Relaxed structures: Y2Ni8GaAl

One point defect at a time was put into Y2Ni8GaAl: Al-on-Y antisite; C interstitial. The perfect cell has 36 atoms. Its lattice was held, and the atoms relaxed.

A neutral Al-on-Y antisite in Y2Ni8GaAl (Cmmm), 36-atom cell, relaxed in PBEsol:
{"group": "Cmm2", "cell": {"a": 8.352, "b": 14.793, "c": 7.931}, "sites": [["Al", "2a", 0, 0, 0.4904], ["Al", "2b", 0, 0.5, 0.2955], ["Al", "4e", 0, 0.333, 0.5023], ["Ga", "2a", 0, 0, 0.007], ["Ga", "4e", 0, 0.3341, 0.996], ["Ni", "4c", 0.25, 0.25, 0.0091], ["Ni", "4c", 0.25, 0.25, 0.4891], ["Ni", "4d", 0.1666, 0, 0.7479], ["Ni", "4d", 0.1898, 0, 0.2484], ["Ni", "8f", 0.1578, 0.3481, 0.2487], ["Ni", "8f", 0.171, 0.3299, 0.7487], ["Ni", "8f", 0.2462, 0.0838, 0.9944], ["Ni", "8f", 0.2485, 0.4174, 0.5021], ["Y", "2b", 0, 0.5, 0.7528], ["Y", "4e", 0, 0.165, 0.7499], ["Y", "4e", 0, 0.1695, 0.2465]]}

A neutral C interstitial in Y2Ni8GaAl (Cmmm), 36-atom cell, relaxed in PBEsol:
37
Lattice="0 0 -7.9311 0 -8.3523 0 -7.3967 -4.1761 0" pbc="T T T"
Ni -6.18 -10.451 -7.919
Ni -3.717 -10.448 -7.856
Ga -4.962 -8.358 -7.914
Ga -0.043 -8.354 -7.887
Ni -6.222 -6.304 -7.898
Ni -3.706 -6.279 -7.897
Ni -1.243 -6.258 -7.892
Ga -2.482 -4.173 -7.929
Ni -4.971 -9.716 -5.96
Y -2.458 -8.246 -6.032
Ni -2.392 -2.754 -5.955
Ni -7.362 -11.096 -5.908
Ni -4.959 -6.91 -5.934
Ni -2.489 -5.526 -5.908
Y -4.943 -4.155 -5.884
Y -0.024 -4.182 -5.935
Ni -0.022 -1.417 -5.931
Ni -3.446 -10.082 -4.153
Al -4.982 -8.318 -3.977
Ni -1.207 -6.227 -3.955
Ni -1.159 -2.139 -3.961
Ni -6.027 -10.572 -3.913
Al -0.029 -8.354 -3.94
Ni -6.159 -6.257 -3.932
Ni -3.678 -6.291 -3.931
Al -2.571 -4.146 -3.921
C -4.355 -2.822 -3.141
Ni -4.879 -9.816 -1.964
Ni -4.951 -7.069 -1.966
Ni -0.034 -6.941 -1.955
Ni -2.444 -5.598 -1.961
Y -0.04 -4.192 -1.965
Ni -2.652 -2.751 -2.02
Ni -0.078 -1.441 -1.969
Y -2.467 -8.322 -1.939
Y -5.046 -4.432 -1.715
Ni -1.275 -2.088 -0.027
